PbHg3STe3 (R3m)

This crystal was built from MgCd3STe3 (R3m; itself made from CdTe by substitution) by replacing Cd by Hg, then replacing Mg by Pb.

We optimised the atoms and lattice with plane-wave r2SCAN in VASP, keeping the symmetry. We then ran MVS (VASP) on the result. For comparison we relaxed it with PBEsol (Quantum ESPRESSO) and the machine-learned potential SevenNet-0.

Computing times, on virtual CPUs of a shared Intel Xeon server
Method | k-points | One run
r2SCAN (VASP) | 9×9×9 | not given
PBEsol (Quantum ESPRESSO) | 9×9×9 | 3.1 min on 16 CPUs
MVS (VASP) | 9×9×9 | not given
HSE06 (VASP) | 8×8×8 | not given
SevenNet-0 | n/a | under 1 s on 1 CPU
One run is the wall time to compute the 8-atom cell from scratch, at fixed geometry with those k-points, plus any analysis of its bands, orbitals and charges, which differs between methods. HSE06 (VASP) takes its exact exchange from every second k-point along each axis.

A machine-learned potential finds that this structure, once disturbed, distorts and gains at least 44 meV per atom. Spin-orbit coupling is left out of the properties listed below, though the crystal holds Hg, Pb and Te. The formation energy's elemental references include the S8 molecule. MVS is the meta-GGA “made very simple”, a forerunner of SCAN.

Band gap (eV): r2SCAN gives 0.00, PBEsol gives 0.00, MVS gives 0.39
Formation energy (eV/atom): r2SCAN gives −0.170, PBEsol gives −0.085, SevenNet-0 gives −0.183
Volume per atom (Å³): r2SCAN gives 35.61, PBEsol gives 34.57, SevenNet-0 gives 36.70
Bulk modulus (GPa): SevenNet-0 gives 30
Harmonic-mean electron mass (m_e): MVS gives 0.211
Harmonic-mean hole mass (m_e): MVS gives 0.35

It has no band gap in r2SCAN.

At 0 K, SevenNet-0 finds a vibration that is very soft or unstable.

data_PbHg3STe3
_symmetry_space_group_name_H-M 'R3m'
_symmetry_Int_Tables_number 160
_cell_length_a 4.531
_cell_length_b 4.531
_cell_length_c 48.059
_cell_angle_alpha 90
_cell_angle_beta 90
_cell_angle_gamma 120
loop_
_atom_site_label
_atom_site_fract_x
_atom_site_fract_y
_atom_site_fract_z
Pb1 0 0 0.0028
S1 0 0 0.8165
Hg1 0 0 0.7619
Hg2 0 0 0.4946
Hg3 0 0 0.2422
Te1 0 0 0.0737
Te2 0 0 0.5555
Te3 0 0 0.3028